Relaxed structures: Sr2IrPtN2

In Sr2IrPtN2, every Pt atom was replaced by Rh, Pd or Sn. Each began in the structure of Sr2IrPtN2, and the atoms and the lattice relaxed within its symmetry.

Sr2IrPtN2 (Pmmm), relaxed in PBEsol (our DFT code):
{"group": "Pmmm", "cell": {"a": 3.738, "b": 3.796, "c": 7.698}, "sites": [["Ir", "1h", 0.5, 0.5, 0.5], ["N", "1b", 0.5, 0, 0], ["N", "1g", 0, 0.5, 0.5], ["Pt", "1f", 0.5, 0.5, 0], ["Sr", "2q", 0, 0, 0.2523]]}

Sr2IrPtN2 (Pmmm), relaxed in LDA (Quantum ESPRESSO):
{"group": "Pmmm", "cell": {"a": 3.719, "b": 3.77, "c": 7.565}, "sites": [["Ir", "1h", 0.5, 0.5, 0.5], ["N", "1b", 0.5, 0, 0], ["N", "1g", 0, 0.5, 0.5], ["Pt", "1f", 0.5, 0.5, 0], ["Sr", "2q", 0, 0, 0.2521]]}

Sr2IrPtN2 (Pmmm), relaxed in r2SCAN+rVV10 (VASP):
{"group": "Pmmm", "cell": {"a": 3.76, "b": 3.819, "c": 7.752}, "sites": [["Ir", "1h", 0.5, 0.5, 0.5], ["N", "1b", 0.5, 0, 0], ["N", "1g", 0, 0.5, 0.5], ["Pt", "1f", 0.5, 0.5, 0], ["Sr", "2q", 0, 0, 0.2521]]}

Sr2IrPtN2 (Pmmm), relaxed in SCAN+rVV10 (VASP):
{"group": "Pmmm", "cell": {"a": 3.724, "b": 3.771, "c": 7.833}, "sites": [["Ir", "1h", 0.5, 0.5, 0.5], ["N", "1b", 0.5, 0, 0], ["N", "1g", 0, 0.5, 0.5], ["Pt", "1f", 0.5, 0.5, 0], ["Sr", "2q", 0, 0, 0.2525]]}

Sr2IrRhN2 (Pmmm), relaxed in PBEsol (our DFT code):
{"group": "Pmmm", "cell": {"a": 3.73, "b": 3.749, "c": 7.731}, "sites": [["Ir", "1h", 0.5, 0.5, 0.5], ["N", "1b", 0.5, 0, 0], ["N", "1g", 0, 0.5, 0.5], ["Rh", "1f", 0.5, 0.5, 0], ["Sr", "2q", 0, 0, 0.2497]]}

Sr2IrRhN2 (Pmmm), relaxed in r2SCAN+rVV10 (VASP):
{"group": "Pmmm", "cell": {"a": 3.752, "b": 3.769, "c": 7.794}, "sites": [["Ir", "1h", 0.5, 0.5, 0.5], ["N", "1b", 0.5, 0, 0], ["N", "1g", 0, 0.5, 0.5], ["Rh", "1f", 0.5, 0.5, 0], ["Sr", "2q", 0, 0, 0.2493]]}

Sr2IrRhN2 (Pmmm), relaxed in SCAN+rVV10 (VASP):
{"group": "Pmmm", "cell": {"a": 3.714, "b": 3.76, "c": 7.831}, "sites": [["Ir", "1h", 0.5, 0.5, 0.5], ["N", "1b", 0.5, 0, 0], ["N", "1g", 0, 0.5, 0.5], ["Rh", "1f", 0.5, 0.5, 0], ["Sr", "2q", 0, 0, 0.25]]}

Sr2IrPdN2 (Pmmm), relaxed in PBEsol (our DFT code):
{"group": "Pmmm", "cell": {"a": 3.728, "b": 3.85, "c": 7.592}, "sites": [["Ir", "1h", 0.5, 0.5, 0.5], ["N", "1b", 0.5, 0, 0], ["N", "1g", 0, 0.5, 0.5], ["Pd", "1f", 0.5, 0.5, 0], ["Sr", "2q", 0, 0, 0.2499]]}

Sr2IrPdN2 (Pmmm), relaxed in LDA (Quantum ESPRESSO):
{"group": "Pmmm", "cell": {"a": 3.709, "b": 3.825, "c": 7.46}, "sites": [["Ir", "1h", 0.5, 0.5, 0.5], ["N", "1b", 0.5, 0, 0], ["N", "1g", 0, 0.5, 0.5], ["Pd", "1f", 0.5, 0.5, 0], ["Sr", "2q", 0, 0, 0.2499]]}

Sr2IrPdN2 (Pmmm), relaxed in r2SCAN+rVV10 (VASP):
{"group": "Pmmm", "cell": {"a": 3.748, "b": 3.881, "c": 7.639}, "sites": [["Ir", "1h", 0.5, 0.5, 0.5], ["N", "1b", 0.5, 0, 0], ["N", "1g", 0, 0.5, 0.5], ["Pd", "1f", 0.5, 0.5, 0], ["Sr", "2q", 0, 0, 0.2496]]}

Sr2IrPdN2 (Pmmm), relaxed in SCAN+rVV10 (VASP):
{"group": "Pmmm", "cell": {"a": 3.712, "b": 3.86, "c": 7.69}, "sites": [["Ir", "1h", 0.5, 0.5, 0.5], ["N", "1b", 0.5, 0, 0], ["N", "1g", 0, 0.5, 0.5], ["Pd", "1f", 0.5, 0.5, 0], ["Sr", "2q", 0, 0, 0.2502]]}

Sr2IrSnN2 (Pmmm), unstable to distortion according to a learned potential, relaxed in PBEsol (our DFT code):
{"group": "Pmmm", "cell": {"a": 3.726, "b": 4.426, "c": 6.955}, "sites": [["Ir", "1h", 0.5, 0.5, 0.5], ["N", "1b", 0.5, 0, 0], ["N", "1g", 0, 0.5, 0.5], ["Sn", "1f", 0.5, 0.5, 0], ["Sr", "2q", 0, 0, 0.2567]]}

Sr2IrSnN2 (Pmmm), unstable to distortion according to a learned potential, relaxed in r2SCAN+rVV10 (VASP):
{"group": "Pmmm", "cell": {"a": 3.747, "b": 4.433, "c": 7.045}, "sites": [["Ir", "1h", 0.5, 0.5, 0.5], ["N", "1b", 0.5, 0, 0], ["N", "1g", 0, 0.5, 0.5], ["Sn", "1f", 0.5, 0.5, 0], ["Sr", "2q", 0, 0, 0.2565]]}

Sr2IrSnN2 (Pmmm), unstable to distortion according to a learned potential, relaxed in SCAN+rVV10 (VASP):
{"group": "Pmmm", "cell": {"a": 3.711, "b": 4.444, "c": 7.052}, "sites": [["Ir", "1h", 0.5, 0.5, 0.5], ["N", "1b", 0.5, 0, 0], ["N", "1g", 0, 0.5, 0.5], ["Sn", "1f", 0.5, 0.5, 0], ["Sr", "2q", 0, 0, 0.2575]]}
